Relaxed structures from a DFT study of interstitial Al in GeSe (Pnma)

They can include metastable forms and reference structures, such as a clean host or a free molecule. Learned potentials proposed many of the starting structures, and made any amorphous part.

A periodic cell (AlGe24Se24, charge +2, atomic moments summing to 0.6 μB), relaxed in r2SCAN+rVV10:
49
Lattice="0 -3.7969 -9.0978 0 -11.3908 0 -10.9665 0 -4.5489" pbc="T T T"
Ge -9.711 -6.603 -13.089
Se -9.329 -12.239 -11.388
Se -9.279 -8.481 -11.43
Se -9.291 -4.675 -11.433
Ge -6.85 -12.161 -10.902
Ge -6.793 -8.456 -10.806
Ge -6.782 -4.771 -10.847
Ge -1.37 -12.458 -9.621
Ge -1.318 -4.874 -9.627
Se -7.203 -2.784 -9.256
Se -3.973 -12.213 -9.155
Se -7.148 -10.358 -9.126
Se -3.722 -8.625 -9.107
Se -7.175 -6.58 -9.12
Se -3.801 -4.98 -8.952
Ge -9.625 -10.338 -8.596
Ge -9.639 -6.632 -8.523
Ge -9.739 -2.789 -8.472
Ge -5.406 -13.465 -7.63
Ge -4.104 -10.394 -7.374
Ge -4.031 -6.924 -7.328
Se -9.381 -12.243 -6.876
Se -9.306 -4.694 -6.866
Al -3.756 -3.756 -6.873
Se -1.621 -10.498 -6.793
Se -9.284 -8.497 -6.848
Se -1.498 -6.789 -6.789
Se -1.531 -2.863 -6.84
Ge -6.778 -8.429 -6.248
Ge -6.858 -4.663 -6.238
Ge -7.024 -12.146 -6.112
Ge -0.887 -4.812 -5.269
Ge -1.326 -12.353 -5.086
Ge -1.224 -8.64 -5.061
Se -3.562 -4.811 -4.659
Se -3.801 -12.418 -4.583
Se -7.129 -6.529 -4.578
Se -7.192 -2.739 -4.571
Se -3.749 -8.672 -4.516
Se -7.102 -10.24 -4.432
Ge -9.61 -10.323 -3.999
Ge -9.642 -6.571 -4.006
Ge -4.164 -6.809 -2.903
Ge -4.078 -2.958 -2.948
Ge -4.156 -10.566 -2.845
Se -1.62 -2.925 -2.276
Se -1.691 -10.563 -2.175
Se -1.668 -6.757 -2.235
Ge -1.251 -4.837 -0.598

A periodic cell (AlGe24Se24, charge +3), relaxed in HSE06:
49
Lattice="0 -3.7969 -9.0978 0 -11.3908 0 -10.9665 0 -4.5489" pbc="T T T"
Ge -9.836 -14.342 -13.047
Se -9.287 -12.289 -11.547
Se -9.135 -8.525 -11.528
Se -9.305 -4.764 -11.388
Ge -6.875 -4.695 -10.665
Ge -6.79 -12.265 -10.637
Ge -6.316 -8.434 -10.536
Ge -1.427 -12.286 -9.672
Ge -1.428 -8.658 -9.629
Ge -1.317 -4.962 -9.376
Se -3.906 -12.565 -9.253
Se -3.942 -8.607 -9.063
Se -7.075 -10.354 -9.001
Se -3.818 -4.824 -8.99
Se -7.235 -2.78 -9.031
Se -7.014 -6.552 -8.938
Ge -9.516 -6.579 -8.495
Ge -9.692 -2.864 -8.41
Ge -10.049 -10.393 -8.166
Ge -4.799 -10.673 -7.728
Ge -4.099 -6.749 -7.276
Ge -4.079 -2.881 -7.346
Se -1.514 -6.627 -6.882
Se -9.249 -4.725 -6.779
Se -1.537 -2.864 -6.787
Se -9.353 -12.357 -6.735
Se -9.356 -8.399 -6.74
Se -1.565 -10.437 -6.477
Ge -6.859 -8.405 -6.362
Ge -6.856 -12.37 -6.306
Ge -6.715 -4.678 -6.224
Ge -0.239 -8.413 -5.535
Ge -0.337 -12.419 -5.448
Ge -1.224 -4.753 -5.115
Se -7.344 -10.387 -4.743
Se -7.12 -6.598 -4.589
Se -7.087 -2.785 -4.561
Se -3.709 -4.732 -4.503
Se -4.162 -8.6 -4.449
Se -4.125 -12.279 -4.349
Al -2.622 -10.415 -4.309
Ge -9.618 -6.571 -4.188
Ge -9.571 -2.81 -4.076
Ge -5.424 -10.435 -3.086
Ge -4.161 -6.599 -2.807
Ge -4.069 -2.901 -2.73
Se -1.341 -10.495 -2.271
Se -1.719 -6.686 -2.283
Se -1.582 -2.888 -2.121

A periodic cell (AlGe24Se24, charge +2, net moment 1 μB), relaxed in HSE06:
49
Lattice="0 -3.7969 -9.0978 0 -11.3908 0 -10.9665 0 -4.5489" pbc="T T T"
Se -9.348 -8.533 -11.453
Se -9.347 -12.356 -11.444
Se -9.41 -4.761 -11.427
Ge -6.882 -12.312 -10.891
Ge -6.889 -8.565 -10.939
Ge -6.925 -4.648 -10.94
Ge -1.332 -12.555 -9.645
Ge -1.318 -8.562 -9.521
Ge -1.441 -5.033 -9.3
Se -3.973 -4.773 -9.28
Se -7.181 -10.411 -9.213
Se -7.115 -6.622 -9.238
Se -7.159 -2.825 -9.2
Se -3.812 -12.366 -9.113
Se -3.819 -8.725 -9.093
Ge -9.606 -2.849 -8.58
Ge -9.573 -10.449 -8.541
Ge -9.21 -6.676 -8.127
Ge -4.278 -6.71 -7.593
Ge -4.319 -2.923 -7.559
Ge -4.075 -10.542 -7.319
Se -1.776 -6.631 -7.201
Se -1.791 -2.875 -6.976
Se -9.255 -12.343 -6.906
Se -9.138 -4.7 -6.776
Se -9.116 -8.631 -6.719
Se -1.575 -10.59 -6.582
Ge -6.77 -12.316 -6.253
Ge -6.624 -8.575 -6.105
Ge -6.641 -4.714 -6.134
Ge -1.476 -4.893 -5.443
Ge -1.391 -12.628 -5.088
Se -3.862 -8.622 -4.592
Se -3.848 -12.523 -4.475
Se -7.099 -10.483 -4.495
Al -1.527 -9.307 -4.545
Se -7.076 -6.64 -4.481
Se -3.784 -4.881 -4.512
Se -7.141 -2.798 -4.547
Ge -0.556 -7.009 -4.306
Ge -9.632 -10.458 -4.035
Ge -9.612 -6.659 -4.017
Ge -9.614 -2.854 -4.037
Ge -4.225 -10.561 -2.886
Ge -4.202 -6.792 -2.873
Ge -4.091 -2.999 -2.761
Se -1.675 -10.505 -2.403
Se -1.693 -6.735 -2.144
Se -1.622 -2.946 -2.096

A periodic cell (AlGe24Se24, charge +1), relaxed in HSE06:
49
Lattice="0 -3.7969 -9.0978 0 -11.3908 0 -10.9665 0 -4.5489" pbc="T T T"
Se -9.349 -12.349 -11.461
Se -9.347 -8.543 -11.462
Se -9.389 -4.786 -11.433
Ge -6.878 -12.324 -10.884
Ge -6.888 -8.567 -10.924
Ge -6.904 -4.674 -10.927
Ge -1.461 -12.566 -9.484
Ge -1.337 -8.584 -9.546
Ge -1.449 -5.013 -9.304
Se -3.984 -4.77 -9.266
Se -7.214 -10.426 -9.211
Se -7.151 -6.638 -9.218
Se -7.181 -2.843 -9.202
Se -3.961 -12.299 -9.12
Se -3.824 -8.679 -9.038
Ge -9.636 -2.873 -8.572
Ge -9.597 -10.436 -8.498
Ge -9.283 -6.725 -8.154
Ge -4.302 -2.887 -7.57
Ge -4.188 -6.66 -7.517
Ge -4.103 -10.499 -7.286
Se -1.699 -6.548 -7.16
Se -1.777 -2.826 -7.197
Se -9.256 -12.352 -6.9
Se -9.139 -4.738 -6.798
Se -9.087 -8.646 -6.699
Se -1.579 -10.556 -6.587
Ge -6.767 -12.321 -6.246
Ge -6.628 -4.723 -6.161
Ge -6.593 -8.582 -6.107
Ge -1.306 -4.777 -5.334
Ge -1.371 -12.684 -5.239
Se -3.831 -8.634 -4.587
Se -3.734 -4.867 -4.563
Se -7.126 -2.817 -4.558
Se -3.813 -12.546 -4.51
Se -7.111 -10.485 -4.492
Al -1.479 -9.347 -4.479
Se -7.065 -6.641 -4.496
Ge -0.659 -7.031 -4.302
Ge -9.61 -2.87 -4.057
Ge -9.638 -10.471 -4.033
Ge -9.605 -6.654 -4.042
Ge -4.194 -10.587 -2.904
Ge -4.208 -6.749 -2.923
Ge -4.08 -3.034 -2.812
Se -1.686 -10.508 -2.311
Se -1.737 -6.769 -2.12
Se -1.615 -2.958 -2.113

A periodic cell (AlGe24Se24, charge +3), relaxed in DD-RSH-CAM:
49
Lattice="0 -3.7969 -9.0978 0 -11.3908 0 -10.9665 0 -4.5489" pbc="T T T"
Ge -9.857 -14.342 -13.049
Se -9.281 -12.287 -11.552
Se -9.129 -8.529 -11.532
Se -9.309 -4.765 -11.387
Ge -6.871 -4.694 -10.663
Ge -6.777 -12.265 -10.637
Ge -6.298 -8.43 -10.541
Ge -1.421 -12.288 -9.67
Ge -1.415 -8.66 -9.628
Ge -1.308 -4.964 -9.363
Se -3.908 -12.566 -9.252
Se -3.936 -8.609 -9.062
Se -7.077 -10.35 -9.002
Se -3.821 -4.826 -8.991
Se -7.241 -2.779 -9.027
Se -7.013 -6.551 -8.934
Ge -9.525 -6.577 -8.497
Ge -9.708 -2.865 -8.408
Ge -10.056 -10.393 -8.173
Ge -4.805 -10.673 -7.717
Ge -4.111 -6.752 -7.273
Ge -4.09 -2.885 -7.342
Se -1.515 -6.629 -6.881
Se -9.249 -4.724 -6.775
Se -1.538 -2.861 -6.784
Se -9.354 -12.357 -6.734
Se -9.358 -8.396 -6.738
Se -1.568 -10.436 -6.48
Ge -6.85 -8.405 -6.368
Ge -6.849 -12.368 -6.31
Ge -6.7 -4.677 -6.227
Ge -0.23 -8.417 -5.53
Ge -0.328 -12.412 -5.443
Ge -1.211 -4.753 -5.114
Se -7.353 -10.386 -4.747
Se -7.114 -6.598 -4.589
Se -7.084 -2.783 -4.561
Se -4.167 -8.599 -4.452
Se -3.705 -4.731 -4.504
Se -4.131 -12.282 -4.355
Al -2.627 -10.415 -4.312
Ge -9.623 -6.573 -4.198
Ge -9.576 -2.811 -4.08
Ge -5.434 -10.435 -3.085
Ge -4.169 -6.599 -2.805
Ge -4.073 -2.899 -2.729
Se -1.344 -10.5 -2.273
Se -1.718 -6.688 -2.287
Se -1.576 -2.886 -2.12

A periodic cell (AlGe24Se24, charge +2, net moment 1 μB), relaxed in DD-RSH-CAM:
49
Lattice="0 -3.7969 -9.0978 0 -11.3908 0 -10.9665 0 -4.5489" pbc="T T T"
Se -9.351 -12.355 -11.443
Se -9.347 -8.531 -11.449
Se -9.411 -4.763 -11.42
Ge -6.875 -12.31 -10.895
Ge -6.876 -8.565 -10.944
Ge -6.914 -4.644 -10.945
Ge -1.324 -12.557 -9.639
Ge -1.308 -8.56 -9.517
Ge -1.431 -5.03 -9.3
Se -3.972 -4.777 -9.281
Se -7.184 -10.409 -9.213
Se -7.095 -6.619 -9.24
Se -7.163 -2.823 -9.198
Se -3.815 -12.367 -9.117
Se -3.821 -8.724 -9.098
Ge -9.619 -2.852 -8.579
Ge -9.584 -10.449 -8.543
Ge -9.198 -6.673 -8.133
Ge -4.293 -6.714 -7.592
Ge -4.345 -2.923 -7.564
Ge -4.092 -10.541 -7.322
Se -1.781 -6.634 -7.197
Se -1.802 -2.873 -6.981
Se -9.253 -12.345 -6.905
Se -9.127 -4.698 -6.775
Se -9.108 -8.631 -6.721
Se -1.582 -10.588 -6.588
Ge -6.756 -12.315 -6.253
Ge -6.607 -8.575 -6.104
Ge -6.622 -4.71 -6.129
Ge -1.469 -4.881 -5.444
Ge -1.382 -12.628 -5.091
Se -3.857 -8.626 -4.593
Se -3.846 -12.524 -4.478
Se -7.099 -10.483 -4.491
Al -1.52 -9.317 -4.543
Se -7.076 -6.639 -4.477
Se -3.785 -4.88 -4.512
Se -7.14 -2.794 -4.542
Ge -0.56 -7.011 -4.313
Ge -9.643 -10.46 -4.036
Ge -9.623 -6.657 -4.018
Ge -9.624 -2.854 -4.037
Ge -4.237 -10.564 -2.885
Ge -4.212 -6.795 -2.872
Ge -4.099 -2.999 -2.758
Se -1.677 -10.513 -2.396
Se -1.695 -6.734 -2.141
Se -1.62 -2.945 -2.098

A periodic cell (AlGe24Se24, charge +1), relaxed in DD-RSH-CAM:
49
Lattice="0 -3.7969 -9.0978 0 -11.3908 0 -10.9665 0 -4.5489" pbc="T T T"
Se -9.35 -12.349 -11.459
Se -9.347 -8.543 -11.461
Se -9.391 -4.785 -11.428
Ge -6.87 -12.324 -10.884
Ge -6.877 -8.568 -10.929
Ge -6.895 -4.67 -10.932
Ge -1.451 -12.568 -9.48
Ge -1.328 -8.582 -9.543
Ge -1.442 -5.011 -9.301
Se -3.987 -4.773 -9.268
Se -7.214 -10.425 -9.209
Se -7.134 -6.636 -9.221
Se -7.181 -2.844 -9.198
Se -3.962 -12.299 -9.121
Se -3.826 -8.681 -9.043
Ge -9.649 -2.871 -8.576
Ge -9.608 -10.441 -8.501
Ge -9.264 -6.724 -8.144
Ge -4.315 -2.888 -7.572
Ge -4.199 -6.663 -7.518
Ge -4.117 -10.499 -7.285
Se -1.701 -6.553 -7.161
Se -1.777 -2.827 -7.2
Se -9.254 -12.355 -6.897
Se -9.137 -4.729 -6.793
Se -9.084 -8.653 -6.695
Se -1.585 -10.553 -6.592
Ge -6.756 -12.32 -6.247
Ge -6.615 -4.722 -6.163
Ge -6.582 -8.58 -6.109
Ge -1.305 -4.768 -5.337
Ge -1.362 -12.681 -5.239
Se -3.834 -8.637 -4.591
Se -3.738 -4.868 -4.565
Se -7.127 -2.817 -4.555
Se -3.814 -12.546 -4.514
Se -7.109 -10.483 -4.489
Al -1.478 -9.353 -4.479
Se -7.064 -6.64 -4.492
Ge -0.658 -7.029 -4.304
Ge -9.62 -2.868 -4.056
Ge -9.647 -10.471 -4.035
Ge -9.617 -6.656 -4.046
Ge -4.203 -10.588 -2.902
Ge -4.222 -6.754 -2.924
Ge -4.087 -3.033 -2.81
Se -1.687 -10.513 -2.309
Se -1.741 -6.768 -2.119
Se -1.613 -2.954 -2.115
